Relaxed structures: Cd4ZnS3Se2

In Cd4ZnS3Se2, one S atom in 9 (site 1 of 3) was replaced by P, Cl or As. All runs used one cell of 30 atoms, in which the atoms and the lattice relaxed.

Cd4ZnS3Se2 (Cm), relaxed in r2SCAN (VASP):
{"group": "Cm", "cell": {"a": 7.189, "b": 4.151, "c": 17.302, "beta": 97.99}, "sites": [["Cd", "2a", 0.0982, 0.5, 0.7944], ["Cd", "2a", 0.3021, 0.5, 0.4066], ["Cd", "2a", 0.3972, 0, 0.1916], ["Cd", "2a", 0.4978, 0.5, 0.9934], ["S", "2a", 0.0486, 0.5, 0.6457], ["S", "2a", 0.348, 0, 0.0438], ["S", "2a", 0.4484, 0.5, 0.8451], ["Se", "2a", 0.1557, 0, 0.467], ["Se", "2a", 0.2509, 0.5, 0.2527], ["Zn", "2a", 0.2032, 0, 0.6097]]}

Cd4ZnS3Se2 (Cm), relaxed in PBEsol (VASP):
{"group": "Cm", "cell": {"a": 7.135, "b": 4.119, "c": 17.159, "beta": 98.0}, "sites": [["Cd", "2a", 0.0022, 0, 0.0066], ["Cd", "2a", 0.1029, 0.5, 0.8087], ["Cd", "2a", 0.1979, 0, 0.5936], ["Cd", "2a", 0.4017, 0, 0.2054], ["S", "2a", 0.0515, 0, 0.1548], ["S", "2a", 0.152, 0.5, 0.9564], ["S", "2a", 0.4515, 0, 0.3542], ["Se", "2a", 0.2491, 0, 0.7474], ["Se", "2a", 0.3443, 0.5, 0.5331], ["Zn", "2a", 0.2967, 0.5, 0.3898]]}

P substituting for S (site 1 of 3) in Cd4ZnS3Se2 (Cm), 1 in 9, spin-polarized, relaxed in r2SCAN (VASP):
30
Lattice="-6.2036 -3.5841 0.0066 -6.2014 3.5804 0.0133 2.0944 -1.2092 -17.2359" pbc="T T T"
S -8.252 -2.389 -16.439
S -4.128 -2.406 -16.446
S -6.179 1.179 -16.447
Cd -8.252 -2.388 -13.932
Cd -4.128 -2.407 -13.939
Cd -6.18 1.18 -13.939
Se -4.111 -0.015 -12.858
Se 0.012 -0.017 -12.855
Se -8.25 -0.004 -12.842
Cd -8.252 -0.012 -10.212
Cd -4.117 -0.012 -10.231
Cd 0.017 -0.011 -10.225
Se -6.179 -1.206 -9.17
Se -2.051 -1.205 -9.172
Se -4.114 2.371 -9.17
Zn -6.177 -1.209 -6.704
Zn -2.05 -1.205 -6.706
Zn -4.11 2.371 -6.704
S -8.237 -2.396 -6.107
S -4.114 -2.416 -6.114
S -6.187 1.184 -6.104
Cd -4.136 -2.336 -3.533
Cd -6.157 1.166 -3.52
Cd -2.113 1.167 -3.533
S -8.263 -0.002 -2.674
S 0.003 -0.006 -2.687
P -4.124 -0.008 -2.641
Cd -4.154 0.01 -0.154
Cd -8.28 0.003 -0.128
Cd -0.01 0.006 -0.141

P substituting for S (site 1 of 3) in Cd4ZnS3Se2 (Cm), 1 in 9, spin-polarized, relaxed in PBEsol (VASP):
30
Lattice="-6.1565 -3.5546 0.0106 -6.1564 3.5544 0.0211 2.0957 -1.2099 -17.0922" pbc="T T T"
S -8.171 -2.38 -16.3
S -4.077 -2.397 -16.311
S -6.116 1.161 -16.311
Cd -8.174 -2.373 -13.816
Cd -4.084 -2.398 -13.826
Cd -6.119 1.163 -13.826
Se -4.064 -0.023 -12.752
Se -8.173 -0.008 -12.728
Se 0.025 -0.027 -12.749
Cd -8.184 -0.012 -10.119
Cd -4.08 -0.014 -10.146
Cd 0.023 -0.015 -10.14
Se -6.125 -1.198 -9.085
Se -2.03 -1.198 -9.089
Se -4.078 2.349 -9.085
Zn -6.124 -1.197 -6.625
Zn -2.035 -1.195 -6.629
Zn -4.078 2.347 -6.625
S -4.079 -2.4 -6.056
S -8.17 -2.377 -6.045
S -6.139 1.175 -6.039
Cd -4.099 -2.322 -3.493
Cd -6.111 1.158 -3.472
Cd -2.091 1.156 -3.493
S 0.008 -0.007 -2.667
S -8.198 -0.003 -2.645
P -4.09 -0.008 -2.622
Cd -4.123 0.011 -0.154
Cd -6.163 -3.55 -0.133
Cd -8.216 0.003 -0.123

Cl substituting for S (site 1 of 3) in Cd4ZnS3Se2 (Cm), 1 in 9, spin-polarized, relaxed in r2SCAN (VASP):
30
Lattice="-6.2781 -3.6257 -0.0006 -6.2772 3.6242 -0.0012 2.09 -1.2066 -17.2188" pbc="T T T"
Cd -2.095 -1.207 -17.104
S -8.373 -2.403 -16.444
S -4.199 -2.423 -16.444
S -6.268 1.202 -16.444
Cd -8.373 -2.407 -13.881
Cd -4.196 -2.42 -13.88
Cd -6.272 1.204 -13.881
Se -8.372 0.007 -12.869
Se -4.182 -0.003 -12.867
Se -0.008 -0.002 -12.867
Cd -8.371 -0.001 -10.22
Cd -4.186 0 -10.218
Cd -0.001 0 -10.219
Se -6.278 -1.209 -9.207
Se -2.093 -1.208 -9.206
Se -4.185 2.417 -9.207
Zn -10.463 -1.197 -6.762
Zn -6.289 -1.215 -6.762
Zn -2.089 -1.211 -6.761
S -4.186 -2.406 -6.144
S -6.269 1.203 -6.147
S -2.103 1.203 -6.144
Cd -4.186 -2.613 -3.643
Cd -8.201 -2.319 -3.644
Cd -6.448 1.306 -3.648
Cl -4.185 0 -2.671
S -8.37 0 -2.62
S -0.001 -0.001 -2.619
Cd -8.37 -0.001 -0.046
Cd 0 0 -0.045

Cl substituting for S (site 1 of 3) in Cd4ZnS3Se2 (Cm), 1 in 9, spin-polarized, relaxed in PBEsol (VASP):
30
Lattice="-6.2293 -3.5966 -0.0009 -6.2292 3.5964 -0.0017 2.0729 -1.1968 -17.0713" pbc="T T T"
Cd -2.079 -1.197 -16.966
S -8.308 -2.382 -16.311
S -4.167 -2.403 -16.31
S -6.22 1.193 -16.311
Cd -8.309 -2.388 -13.77
Cd -4.163 -2.4 -13.769
Cd -6.223 1.195 -13.77
Se -8.308 0.007 -12.763
Se -4.15 -0.002 -12.76
Se -0.008 -0.002 -12.761
Cd -8.307 0.001 -10.136
Cd -4.154 0.001 -10.132
Cd -0.001 0 -10.134
Se -10.383 -1.197 -9.127
Se -6.231 -1.199 -9.126
Se -2.077 -1.198 -9.124
Zn -10.387 -1.184 -6.688
Zn -6.245 -1.202 -6.687
Zn -2.069 -1.203 -6.685
S -4.156 -2.384 -6.091
S -6.223 1.195 -6.092
S -2.09 1.195 -6.091
Cd -4.154 -2.589 -3.609
Cd -8.14 -2.301 -3.61
Cd -6.392 1.293 -3.608
S -8.306 0.001 -2.599
Cl -4.153 0 -2.646
S -0.001 0 -2.597
Cd -8.305 -0.001 -0.05
Cd 0.001 -0.001 -0.048

As substituting for S (site 1 of 3) in Cd4ZnS3Se2 (Cm), 1 in 9, spin-polarized, relaxed in r2SCAN (VASP):
30
Lattice="-6.2227 -3.5954 0.0028 -6.2204 3.5914 0.0056 2.0848 -1.2037 -17.2715" pbc="T T T"
S -8.289 -2.375 -16.461
S -4.165 -2.415 -16.464
S -6.194 1.18 -16.463
Cd -8.288 -2.38 -13.943
Cd -4.16 -2.413 -13.946
Cd -6.203 1.185 -13.946
Se -8.288 0.009 -12.875
Se -4.129 -0.012 -12.889
Se -0.006 -0.012 -12.881
Cd -4.137 -0.007 -10.262
Cd -8.287 -0.005 -10.242
Cd 0.006 -0.006 -10.247
Se -6.208 -1.203 -9.212
Se -2.069 -1.202 -9.206
Se -4.137 2.383 -9.212
Zn -6.202 -1.208 -6.76
Zn -2.069 -1.201 -6.753
Zn -4.13 2.381 -6.76
S -4.137 -2.422 -6.152
S -6.221 1.196 -6.152
S -8.269 -2.396 -6.15
Cd -8.291 -2.39 -3.584
Cd -4.153 -2.406 -3.587
Cd -6.23 1.201 -3.59
S -8.293 0.001 -2.674
S -0.001 -0.004 -2.68
As -4.144 -0.004 -2.622
Cd -8.301 0.001 -0.115
Cd -4.158 0.004 -0.051
Cd -0.006 0.003 -0.12

As substituting for S (site 1 of 3) in Cd4ZnS3Se2 (Cm), 1 in 9, spin-polarized, relaxed in PBEsol (VASP):
30
Lattice="-6.1767 -3.5698 0.0059 -6.1736 3.5643 0.0119 2.0823 -1.2022 -17.1151" pbc="T T T"
S -8.213 -2.367 -16.312
S -4.12 -2.406 -16.318
S -6.136 1.164 -16.32
Cd -8.214 -2.367 -13.819
Cd -4.12 -2.405 -13.825
Cd -6.145 1.169 -13.826
Se -8.213 0.003 -12.754
Se -4.085 -0.02 -12.775
Se 0.004 -0.021 -12.766
Cd -4.102 -0.01 -10.169
Cd 0.012 -0.009 -10.154
Cd -8.22 -0.009 -10.142
Se -6.154 -1.198 -9.122
Se -2.048 -1.196 -9.12
Se -4.1 2.361 -9.122
Zn -6.152 -1.198 -6.673
Zn -2.051 -1.194 -6.671
Zn -4.099 2.359 -6.673
S -8.203 -2.381 -6.086
S -4.102 -2.408 -6.092
S -6.171 1.184 -6.083
Cd -8.224 -2.375 -3.535
Cd -4.118 -2.393 -3.541
Cd -6.184 1.192 -3.532
S 0.003 -0.006 -2.658
S -8.227 -0.003 -2.646
As -4.106 -0.008 -2.607
Cd -8.238 -0.001 -0.114
Cd -4.13 0.006 -0.054
Cd -0.005 0.003 -0.126
